Relaxed structures: SnGeSSe

Hydrostatic pressure was applied to SnGeSSe. The atoms and the lattice relaxed at each pressure.

SnGeSSe (R3m), relaxed in SCAN+rVV10 (VASP):
{"group": "R3m", "cell": {"a": 3.975, "c": 20.952}, "sites": [["Ge", "3a", 0, 0, 0.995], ["S", "3a", 0, 0, 0.7528], ["Se", "3a", 0, 0, 0.2639], ["Sn", "3a", 0, 0, 0.4883]]}

SnGeSSe (R3m), at 0.5 GPa, relaxed in r2SCAN (VASP):
{"group": "R3m", "cell": {"a": 3.979, "c": 21.169}, "sites": [["Ge", "3a", 0, 0, 0.994], ["S", "3a", 0, 0, 0.7541], ["Se", "3a", 0, 0, 0.2643], ["Sn", "3a", 0, 0, 0.4877]]}

SnGeSSe (R3m), at 0.5 GPa, relaxed in PBEsol (Quantum ESPRESSO):
{"group": "R3m", "cell": {"a": 3.97, "c": 19.789}, "sites": [["Ge", "3a", 0, 0, 0.9992], ["S", "3a", 0, 0, 0.7485], ["Se", "3a", 0, 0, 0.2601], ["Sn", "3a", 0, 0, 0.4922]]}

SnGeSSe (R3m), at 0.5 GPa, relaxed in SCAN+rVV10 (VASP):
{"group": "R3m", "cell": {"a": 3.967, "c": 20.764}, "sites": [["Ge", "3a", 0, 0, 0.0045], ["S", "3a", 0, 0, 0.2477], ["Se", "3a", 0, 0, 0.7364], ["Sn", "3a", 0, 0, 0.5114]]}

SnGeSSe (R3m), at 1 GPa, relaxed in r2SCAN (VASP):
{"group": "R3m", "cell": {"a": 3.975, "c": 20.884}, "sites": [["Ge", "3a", 0, 0, 0.9946], ["S", "3a", 0, 0, 0.7534], ["Se", "3a", 0, 0, 0.2636], ["Sn", "3a", 0, 0, 0.4884]]}

SnGeSSe (R3m), at 1 GPa, relaxed in PBEsol (Quantum ESPRESSO):
{"group": "R3m", "cell": {"a": 3.962, "c": 19.694}, "sites": [["Ge", "3a", 0, 0, 0.0004], ["S", "3a", 0, 0, 0.2519], ["Se", "3a", 0, 0, 0.7402], ["Sn", "3a", 0, 0, 0.5075]]}

SnGeSSe (R3m), at 1 GPa, relaxed in SCAN+rVV10 (VASP):
{"group": "R3m", "cell": {"a": 3.961, "c": 20.561}, "sites": [["Ge", "3a", 0, 0, 0.9959], ["S", "3a", 0, 0, 0.7519], ["Se", "3a", 0, 0, 0.2631], ["Sn", "3a", 0, 0, 0.4891]]}

SnGeSSe (R3m), at 1.5 GPa, relaxed in r2SCAN (VASP):
{"group": "R3m", "cell": {"a": 3.969, "c": 20.66}, "sites": [["Ge", "3a", 0, 0, 0.9951], ["S", "3a", 0, 0, 0.7528], ["Se", "3a", 0, 0, 0.2631], ["Sn", "3a", 0, 0, 0.4889]]}

SnGeSSe (R3m), at 1.5 GPa, relaxed in PBEsol (Quantum ESPRESSO):
{"group": "R3m", "cell": {"a": 3.951, "c": 19.618}, "sites": [["Ge", "3a", 0, 0, 0], ["S", "3a", 0, 0, 0.7476], ["Se", "3a", 0, 0, 0.2596], ["Sn", "3a", 0, 0, 0.4928]]}

SnGeSSe (R3m), at 1.5 GPa, relaxed in SCAN+rVV10 (VASP):
{"group": "R3m", "cell": {"a": 3.955, "c": 20.389}, "sites": [["Ge", "3a", 0, 0, 0.9963], ["S", "3a", 0, 0, 0.7515], ["Se", "3a", 0, 0, 0.2625], ["Sn", "3a", 0, 0, 0.4897]]}
